Relaxed structures: NbSnS4

Biaxial strain was applied to NbSnS4 in the (100) plane. Positive strain is tensile. Indices refer to the conventional cell of the ordered crystal (C2/m). On the hexagonal axes of the simpler crystal in which Nb and Sn aren't told apart, (100) is of the type {0001}. The atoms and the rest of the lattice relaxed, so that the only stress is the imposed one.

NbSnS4 (C2/m), +0.8% biaxial strain in the (100) plane, relaxed in PBE+D3(BJ) (VASP):
{"group": "C2/m", "cell": {"a": 12.796, "b": 3.541, "c": 6.497, "beta": 120.25}, "sites": [["Nb", "2a", 0, 0, 0], ["S", "4i", 0.129, 0.5, 0.2848], ["S", "4i", 0.1297, 0, 0.8206], ["Sn", "2d", 0, 0.5, 0.5]]}

NbSnS4 (C2/m), +1.6% biaxial strain in the (100) plane, relaxed in PBE+D3(BJ) (VASP):
{"group": "C2/m", "cell": {"a": 12.762, "b": 3.569, "c": 6.549, "beta": 120.68}, "sites": [["Nb", "2a", 0, 0, 0], ["S", "4i", 0.1288, 0.5, 0.2842], ["S", "4i", 0.1294, 0, 0.8214], ["Sn", "2d", 0, 0.5, 0.5]]}

NbSnS4 (C2/m), +2.4% biaxial strain in the (100) plane, relaxed in PBE+D3(BJ) (VASP):
{"group": "C2/m", "cell": {"a": 12.732, "b": 3.597, "c": 6.6, "beta": 121.14}, "sites": [["Nb", "2a", 0, 0, 0], ["S", "4i", 0.1286, 0.5, 0.2835], ["S", "4i", 0.1291, 0, 0.8223], ["Sn", "2d", 0, 0.5, 0.5]]}

NbSnS4 (C2/m), +2.4% biaxial strain in the (100) plane, other dimensions held, relaxed in PBE+D3(BJ) (VASP):
{"group": "C2/m", "cell": {"a": 12.909, "b": 3.597, "c": 6.6, "beta": 120.43}, "sites": [["Nb", "2a", 0, 0, 0], ["S", "4i", 0.1262, 0.5, 0.2806], ["S", "4i", 0.1268, 0, 0.8191], ["Sn", "2d", 0, 0.5, 0.5]]}
